Relaxed structures: MgGeO3

Hydrostatic pressure was applied to MgGeO3. The atoms and the lattice relaxed at each pressure.

MgGeO3 (P21/m), at 1 GPa, relaxed in HSE06+D3 (VASP):
{"group": "P2_1/m", "cell": {"a": 5.517, "b": 2.967, "c": 7.335, "beta": 98.47}, "sites": [["Ge", "2e", 0.2864, 0.75, 0.7016], ["Mg", "2e", 0.1863, 0.75, 0.1359], ["O", "2e", 0.0735, 0.75, 0.8566], ["O", "2e", 0.2364, 0.25, 0.5687], ["O", "2e", 0.4184, 0.25, 0.1859]]}

MgGeO3 (P21/m), at 1 GPa, relaxed in rev-vdW-DF2 (VASP):
{"group": "P2_1/m", "cell": {"a": 5.574, "b": 2.996, "c": 7.278, "beta": 99.04}, "sites": [["Ge", "2e", 0.2829, 0.75, 0.6982], ["Mg", "2e", 0.1886, 0.75, 0.1391], ["O", "2e", 0.07, 0.75, 0.8554], ["O", "2e", 0.2321, 0.25, 0.5594], ["O", "2e", 0.4207, 0.25, 0.1851]]}

MgGeO3 (P21/m), at 1 GPa, relaxed in r2SCAN+D3(BJ) (VASP):
{"group": "P2_1/m", "cell": {"a": 5.535, "b": 2.969, "c": 7.185, "beta": 99.39}, "sites": [["Ge", "2e", 0.2824, 0.75, 0.6975], ["Mg", "2e", 0.1879, 0.75, 0.1399], ["O", "2e", 0.07, 0.75, 0.8544], ["O", "2e", 0.232, 0.25, 0.5585], ["O", "2e", 0.4208, 0.25, 0.1849]]}

MgGeO3 (P21/m), at 2 GPa, relaxed in HSE06+D3 (VASP):
{"group": "P2_1/m", "cell": {"a": 5.515, "b": 2.961, "c": 7.226, "beta": 99.21}, "sites": [["Ge", "2e", 0.282, 0.75, 0.6983], ["Mg", "2e", 0.1885, 0.75, 0.1381], ["O", "2e", 0.0708, 0.75, 0.8545], ["O", "2e", 0.2319, 0.25, 0.5625], ["O", "2e", 0.4217, 0.25, 0.1863]]}

MgGeO3 (P21/m), at 2 GPa, relaxed in rev-vdW-DF2 (VASP):
{"group": "P2_1/m", "cell": {"a": 5.567, "b": 2.988, "c": 7.195, "beta": 99.28}, "sites": [["Ge", "2e", 0.2818, 0.75, 0.6962], ["Mg", "2e", 0.1893, 0.75, 0.1405], ["O", "2e", 0.0687, 0.75, 0.854], ["O", "2e", 0.2318, 0.25, 0.5549], ["O", "2e", 0.422, 0.25, 0.1844]]}

MgGeO3 (P21/m), at 2 GPa, relaxed in r2SCAN+D3(BJ) (VASP):
{"group": "P2_1/m", "cell": {"a": 5.53, "b": 2.963, "c": 7.117, "beta": 99.6}, "sites": [["Ge", "2e", 0.2818, 0.75, 0.6961], ["Mg", "2e", 0.1882, 0.75, 0.1412], ["O", "2e", 0.0691, 0.75, 0.8534], ["O", "2e", 0.2318, 0.25, 0.5551], ["O", "2e", 0.4215, 0.25, 0.1842]]}

MgGeO3 (P21/m), at 3 GPa, relaxed in HSE06+D3 (VASP):
{"group": "P2_1/m", "cell": {"a": 5.507, "b": 2.954, "c": 7.151, "beta": 99.35}, "sites": [["Ge", "2e", 0.2813, 0.75, 0.6962], ["Mg", "2e", 0.1891, 0.75, 0.1392], ["O", "2e", 0.0697, 0.75, 0.8532], ["O", "2e", 0.2321, 0.25, 0.5583], ["O", "2e", 0.4227, 0.25, 0.1859]]}

MgGeO3 (P21/m), at 3 GPa, relaxed in rev-vdW-DF2 (VASP):
{"group": "P2_1/m", "cell": {"a": 5.562, "b": 2.981, "c": 7.12, "beta": 99.64}, "sites": [["Ge", "2e", 0.28, 0.75, 0.6943], ["Mg", "2e", 0.1903, 0.75, 0.1421], ["O", "2e", 0.0674, 0.75, 0.8528], ["O", "2e", 0.2302, 0.25, 0.5508], ["O", "2e", 0.4234, 0.25, 0.1841]]}

MgGeO3 (P21/m), at 3 GPa, relaxed in r2SCAN+D3(BJ) (VASP):
{"group": "P2_1/m", "cell": {"a": 5.523, "b": 2.957, "c": 7.052, "beta": 99.92}, "sites": [["Ge", "2e", 0.2795, 0.75, 0.6942], ["Mg", "2e", 0.1897, 0.75, 0.1423], ["O", "2e", 0.0675, 0.75, 0.8523], ["O", "2e", 0.23, 0.25, 0.5511], ["O", "2e", 0.4234, 0.25, 0.184]]}

MgGeO3 (P21/m), at 4 GPa, relaxed in HSE06+D3 (VASP):
{"group": "P2_1/m", "cell": {"a": 5.5, "b": 2.948, "c": 7.089, "beta": 99.58}, "sites": [["Ge", "2e", 0.2799, 0.75, 0.6946], ["Mg", "2e", 0.19, 0.75, 0.1402], ["O", "2e", 0.0685, 0.75, 0.8522], ["O", "2e", 0.2313, 0.25, 0.5548], ["O", "2e", 0.424, 0.25, 0.1853]]}

MgGeO3 (P21/m), at 4 GPa, relaxed in rev-vdW-DF2 (VASP):
{"group": "P2_1/m", "cell": {"a": 5.556, "b": 2.974, "c": 7.057, "beta": 99.83}, "sites": [["Ge", "2e", 0.2793, 0.75, 0.6929], ["Mg", "2e", 0.1907, 0.75, 0.1433], ["O", "2e", 0.0667, 0.75, 0.852], ["O", "2e", 0.2298, 0.25, 0.5475], ["O", "2e", 0.4242, 0.25, 0.1835]]}

MgGeO3 (P21/m), at 4 GPa, relaxed in r2SCAN+D3(BJ) (VASP):
{"group": "P2_1/m", "cell": {"a": 5.517, "b": 2.95, "c": 6.997, "beta": 100.11}, "sites": [["Ge", "2e", 0.2787, 0.75, 0.6931], ["Mg", "2e", 0.1901, 0.75, 0.1435], ["O", "2e", 0.0668, 0.75, 0.8516], ["O", "2e", 0.2295, 0.25, 0.5482], ["O", "2e", 0.4242, 0.25, 0.1835]]}
